Crystal record: InAu3Sn (Pmmn)

The starting structure is a calculated one from the Alexandria database (agm003708959).

r2SCAN: meta-GGA DFT (VASP), gave the structure
PBEsol: plane-wave DFT (VASP), relaxed for itself
PET-MAD-S 1.6: machine-learned potential, relaxed for itself

Computing times, on virtual CPUs of a shared AMD EPYC server
Method | k-points | One run
r2SCAN (VASP) | 9×6×4 | not given
r2SCAN (GPAW) | 9×6×4 | 4.8 min on 8 CPUs
PBEsol (VASP) | 9×6×4 | not given
MS-B86bl (VASP) | 9×6×4 | not given
PET-MAD-S 1.6 | n/a | under 1 s on 1 CPU
One run is the wall time to compute the 10-atom cell from scratch, at fixed geometry with those k-points, plus any analysis of its bands, orbitals and charges, which differs between methods.

The density of states is a broadened average over interpolated bands, and can be 20% or more from the value at the Fermi level itself. The k-mesh alone can make changes of about 3% in the density of states, so its trend here is hardly resolved.

The crystal is orthorhombic (Pmmn). Its primitive cell in JSON:
{"lattice_angstrom": [[3.8986, 0.0, 0.0], [0.0, 5.691, 0.0], [0.0, 0.0, 9.5751]], "species": ["In", "In", "Sn", "Sn", "Au", "Au", "Au", "Au", "Au", "Au"], "fractional": [[0.0, 0.0, 0.4519], [0.5, 0.5, 0.5481], [0.0, 0.5, 0.094], [0.5, 0.0, 0.906], [0.0, 0.0, 0.1203], [0.5, 0.5, 0.8797], [0.0, 0.7537, 0.7034], [0.5, 0.7463, 0.2966], [0.0, 0.2463, 0.7034], [0.5, 0.2537, 0.2966]]}

Property | r2SCAN | PBEsol | PET-MAD-S 1.6
Formation energy (eV/atom) | −0.148 | −0.157 | −0.124
Volume per atom (Å³) | 21.24 | 20.62 | 21.28
Bulk modulus (GPa) | n/a | n/a | 78
Density of states within 0.4 eV of E_F (states/eV per atom) | 0.36 | 0.37 | n/a

It has no band gap in r2SCAN.

At 0 K, PET-MAD-S 1.6 finds no imaginary vibration in a supercell of 80 atoms.